CsNaK4I6 (C2/m)

CsNaK4I6 was built from RbK2I3 (P-3m1) by replacing Rb by Na, then replacing 50% of the Na by Cs in an ordered pattern.

How was it computed?
PBEsol: plane-wave DFT (our DFT code), gave the structure
HSE06: hybrid DFT (our DFT code), at the PBEsol geometry
DD-r2SCANH+SOC: dielectric-dependent hybrid DFT (our DFT code), at the PBEsol geometry

Computing times, on virtual CPUs of a shared AMD EPYC server
Method | k-points | One run
PBEsol (our DFT code) | 5×5×5 | 2.4 min on 1 CPU
r2SCAN (our DFT code) | 5×5×5 | 48 s on 2 CPUs
mTASK (VASP) | 5×5×5 | not given
HSE06 (our DFT code) | 3×3×3 | 37 s on 4 CPUs
DD-r2SCANH+SOC (our DFT code) | 3×3×3 | 3.1 min on 16 CPUs
One run is the wall time to compute the 12-atom cell from scratch, at fixed geometry with those k-points, plus any analysis of its bands, orbitals and charges, which differs between methods. One run of DD-r2SCANH+SOC (our DFT code) leaves out the run for its permittivity.

The formation energy's elemental references include the I2 molecule. DD-r2SCANH is a dielectric-dependent global hybrid on r2SCAN, whose share of exact exchange is 1/ε∞. By the cell's electronic permittivity in r2SCAN, 1/ε∞ is 35.1%.

Where are the atoms?
data_CsNaK4I6
_symmetry_space_group_name_H-M 'C2/m'
_symmetry_Int_Tables_number 12
_cell_length_a 25.715
_cell_length_b 4.954
_cell_length_c 8.651
_cell_angle_alpha 90
_cell_angle_beta 109.54
_cell_angle_gamma 90
loop_
_atom_site_label
_atom_site_fract_x
_atom_site_fract_y
_atom_site_fract_z
K1 0.1728 0 0.5117
K2 0.3384 0 0.012
Cs1 0 0 0
Na1 0 0.5 0.5
I1 0.2457 0 0.234
I2 0.5886 0 0.2834
I3 0.0788 0 0.7175

What is known of its stability?
At 0 K, PBEsol finds no imaginary vibration at the zone centre. Its PBEsol energy of mixing from NaK2I3 and CsK2I3 in the P-3m1 structure is +13 meV/atom.

What does the calculation predict?
Property | Method and value
Band gap (eV) | PBEsol gives 3.67, HSE06 gives 4.80, DD-r2SCANH+SOC gives 6.04
Formation energy (eV/atom) | PBEsol gives −1.588
Volume per atom (Å³) | PBEsol gives 43.28
Mean static permittivity | PBEsol gives 6.7

In PBEsol the gap is direct in this ordered cell; the valence edge is mainly I p. mTASK in the program VASP disagrees on the band gap, giving 7.72 eV. The machine-learned potential PET-OMAD-S+D3(BJ) disagrees on the volume per atom, giving 39.92 Å³.